Crystal record: V4InAlC2 (P-6m2)

The starting structure is a calculated one, made by putting other elements into a structure from the Materials Project or the Crystallography Open Database and relaxing it with the learned potential PET-OMat.

The geometry is from r2SCAN (our DFT code, 500 eV cutoff) under symmetry constraints. Single-point runs followed with the hybrid HSE06 (our DFT code). Values from PBEsol (our DFT code) and the machine-learned potential PET-OMAD-S follow a separate relaxation.

Computing times, on virtual CPUs of a shared AMD EPYC server
Method | k-points | One run
r2SCAN (our DFT code) | 15×15×3 | 51 s on 1 CPU
r2SCAN (VASP) | 15×15×3 | not given
PBEsol (our DFT code) | 15×15×3 | 31 s on 1 CPU
r2SCAN+D3(BJ)-ATM (our DFT code) | 15×15×3 | 84 s on 1 CPU
HSEsol (our DFT code) | 14×14×3 | 35 s on 8 CPUs
HSE06 (our DFT code) | 14×14×3 | 38 s on 8 CPUs
PET-OMAD-S | n/a | under 1 s on 1 CPU
One run is the wall time to compute the 8-atom cell from scratch, at fixed geometry with those k-points, plus any analysis of its bands, orbitals and charges, which differs between methods.

The formation energy's elemental references include diamond-cubic C. HSE06 tends to make a metal's bands too wide and its moments too large, so a GGA is often nearer to measurement. The density of states is a broadened average over interpolated bands, and can be 20% or more from the value at the Fermi level itself.

Property | r2SCAN | HSE06 | PBEsol | PET-OMAD-S
Formation energy (eV/atom) | −0.531 | n/a | −0.501 | −0.502
Volume per atom (Å³) | 12.54 | n/a | 12.34 | 12.33
Bulk modulus (GPa) | n/a | n/a | 177 | 161
Density of states at E_F (states/eV per atom) | 0.60 | 0.45 | 0.59 | n/a
Shear modulus (GPa) | n/a | n/a | 128 | 106
Debye temperature from elasticity (K) | n/a | n/a | 645 | 588
Highest phonon at Γ (cm⁻¹) | n/a | n/a | 712 | 697

It has no band gap in r2SCAN, and the states at the Fermi level are mainly V d. It has none in HSEsol or HSE06 either.

At 0 K, PBEsol finds no imaginary vibration at the zone centre.

The crystal is hexagonal (P-6m2). Its primitive cell in extended XYZ format, in Å:
8
Lattice="2.949 0 0 -1.4745 2.5539 0 0 0 13.3219" pbc="T T T"
C 1.474 0.851 3.421
C 1.474 0.851 9.901
Al 0 1.703 6.661
V 0 0 4.517
V 0 0 8.805
V 0 1.703 2.349
V 0 1.703 10.973
In 0 0 0